Crystal record: Ag2HgPbS2Te2 (Fmm2)

This crystal was derived from Ag2HgSnS2Te2 (Fmm2) by replacing Sn by Pb.

Method
r2SCAN: meta-GGA DFT (our DFT code), gave the structure
PBEsol: plane-wave DFT (our DFT code), relaxed for itself
PET-OMAD-S: machine-learned potential, relaxed for itself
rVV10: plane-wave DFT (VASP), relaxed for itself

Computing times, on virtual CPUs of a shared AMD EPYC server
Method | k-points | One run
r2SCAN (our DFT code) | 7×7×7 | 2.7 min on 1 CPU
PBEsol (our DFT code) | 7×7×7 | 1.9 min on 1 CPU
rVV10 (VASP) | 7×7×7 | not given
r2SCAN+SOC (our DFT code) | 7×7×7 | 88 s on 4 CPUs
HSE06 (our DFT code) | 7×7×7 | 87 s on 12 CPUs
HSE12+SOC (our DFT code) | 7×7×7 | 8.2 min on 16 CPUs
PET-OMAD-S | n/a | 1.1 s on 1 CPU
One run is the wall time to compute the 8-atom cell from scratch, at fixed geometry with those k-points, plus any analysis of its bands, orbitals and charges, which differs between methods.

The formation energy's elemental references include the S8 molecule. The density of states is a broadened average over interpolated bands, and can be 20% or more from the value at the Fermi level itself.

Structure
The crystal is orthorhombic (Fmm2). Its primitive cell in POSCAR format:
Ag2HgPbS2Te2
1.0
0 4.4776 6.2642
4.2621 0 6.2642
4.2621 4.4776 0
S Ag Pb Te Hg
2 2 1 2 1
Direct
0.6505 0.1569 0.3495
0.1569 0.6505 0.8431
0.4981 0.4981 0.0019
0.9981 0.9981 0.5019
0.2788 0.2788 0.7212
0.4001 0.8829 0.1171
0.8829 0.4001 0.5999
0.7869 0.7869 0.2131

Stability
At 0 K, r2SCAN finds no imaginary vibration at the zone centre.

Properties
Formation energy (eV/atom): r2SCAN gives −0.148, PBEsol gives −0.066, PET-OMAD-S gives −0.056, rVV10 gives −0.086
Volume per atom (Å³): r2SCAN gives 29.89, PBEsol gives 28.89, PET-OMAD-S gives 28.91, rVV10 gives 31.17
Bulk modulus (GPa): PET-OMAD-S gives 46
Density of states at E_F (states/eV per atom): r2SCAN gives 0.31, PBEsol gives 0.41, rVV10 gives 0.51
Highest phonon at Γ (cm⁻¹): r2SCAN gives 241, PBEsol gives 253, PET-OMAD-S gives 250

It has no band gap in r2SCAN.